Relaxed structures: Ta3Nb

In Ta3Nb, one Ta atom in 24 (next to 4 Nb and 4 Ta) was replaced by Li, Ti or W. All runs used one cell of 32 atoms, in which the atoms and the lattice relaxed.

Ta3Nb (Fm-3m), relaxed in r2SCAN (VASP):
{"group": "Fm-3m", "cell": {"a": 6.614}, "sites": [["Nb", "4a", 0, 0, 0], ["Ta", "4b", 0, 0, 0.5], ["Ta", "8c", 0.25, 0.25, 0.25]]}

Li substituting for Ta (next to 4 Nb and 4 Ta) in Ta3Nb (Fm-3m), 1 in 24, relaxed in r2SCAN (VASP):
{"group": "F-43m", "cell": {"a": 13.198}, "sites": [["Li", "4a", 0, 0, 0], ["Nb", "16e", 0.1229, 0.1229, 0.8771], ["Nb", "16e", 0.127, 0.127, 0.373], ["Ta", "4b", 0, 0, 0.5], ["Ta", "4c", 0.25, 0.25, 0.25], ["Ta", "4d", 0.25, 0.25, 0.75], ["Ta", "16e", 0.1228, 0.1228, 0.1228], ["Ta", "16e", 0.127, 0.127, 0.627], ["Ta", "24f", 0, 0, 0.255], ["Ta", "24g", 0.0003, 0.25, 0.25]]}

Li substituting for Ta (next to 4 Nb and 4 Ta) in Ta3Nb (Fm-3m), 1 in 24, relaxed in PBEsol (VASP):
{"group": "F-43m", "cell": {"a": 13.091}, "sites": [["Li", "4a", 0, 0, 0], ["Nb", "16e", 0.123, 0.123, 0.877], ["Nb", "16e", 0.127, 0.127, 0.373], ["Ta", "4b", 0, 0, 0.5], ["Ta", "4c", 0.25, 0.25, 0.25], ["Ta", "4d", 0.25, 0.25, 0.75], ["Ta", "16e", 0.1229, 0.1229, 0.1229], ["Ta", "16e", 0.1269, 0.1269, 0.6269], ["Ta", "24f", 0, 0, 0.2544], ["Ta", "24g", 0.0003, 0.25, 0.25]]}

Ti substituting for Ta (next to 4 Nb and 4 Ta) in Ta3Nb (Fm-3m), 1 in 24, relaxed in r2SCAN (VASP):
{"group": "F-43m", "cell": {"a": 13.22}, "sites": [["Nb", "16e", 0.125, 0.125, 0.375], ["Nb", "16e", 0.1252, 0.1252, 0.8748], ["Ta", "4b", 0, 0, 0.5], ["Ta", "4c", 0.25, 0.25, 0.25], ["Ta", "4d", 0.25, 0.25, 0.75], ["Ta", "16e", 0.1249, 0.1249, 0.6249], ["Ta", "16e", 0.1252, 0.1252, 0.1252], ["Ta", "24f", 0, 0, 0.2489], ["Ta", "24g", 0.0001, 0.25, 0.75], ["Ti", "4a", 0, 0, 0]]}

Ti substituting for Ta (next to 4 Nb and 4 Ta) in Ta3Nb (Fm-3m), 1 in 24, relaxed in PBEsol (VASP):
{"group": "F-43m", "cell": {"a": 13.112}, "sites": [["Nb", "16e", 0.125, 0.125, 0.875], ["Nb", "16e", 0.125, 0.125, 0.375], ["Ta", "4b", 0, 0, 0.5], ["Ta", "4c", 0.25, 0.25, 0.25], ["Ta", "4d", 0.25, 0.25, 0.75], ["Ta", "16e", 0.125, 0.125, 0.625], ["Ta", "16e", 0.125, 0.125, 0.125], ["Ta", "24f", 0, 0, 0.2488], ["Ta", "24g", 0.0001, 0.25, 0.75], ["Ti", "4a", 0, 0, 0]]}

W substituting for Ta (next to 4 Nb and 4 Ta) in Ta3Nb (Fm-3m), 1 in 24, relaxed in r2SCAN (VASP):
{"group": "F-43m", "cell": {"a": 13.211}, "sites": [["Nb", "16e", 0.123, 0.123, 0.877], ["Nb", "16e", 0.1256, 0.1256, 0.3744], ["Ta", "4b", 0, 0, 0.5], ["Ta", "4c", 0.25, 0.25, 0.25], ["Ta", "4d", 0.25, 0.25, 0.75], ["Ta", "16e", 0.1229, 0.1229, 0.1229], ["Ta", "16e", 0.1256, 0.1256, 0.6256], ["Ta", "24f", 0, 0, 0.2523], ["Ta", "24g", 0.0001, 0.25, 0.25], ["W", "4a", 0, 0, 0]]}

W substituting for Ta (next to 4 Nb and 4 Ta) in Ta3Nb (Fm-3m), 1 in 24, relaxed in PBEsol (VASP):
{"group": "F-43m", "cell": {"a": 13.106}, "sites": [["Nb", "16e", 0.1233, 0.1233, 0.8767], ["Nb", "16e", 0.1255, 0.1255, 0.3745], ["Ta", "4b", 0, 0, 0.5], ["Ta", "4c", 0.25, 0.25, 0.25], ["Ta", "4d", 0.25, 0.25, 0.75], ["Ta", "16e", 0.1232, 0.1232, 0.1232], ["Ta", "16e", 0.1255, 0.1255, 0.6255], ["Ta", "24f", 0, 0, 0.2518], ["Ta", "24g", 0, 0.25, 0.25], ["W", "4a", 0, 0, 0]]}
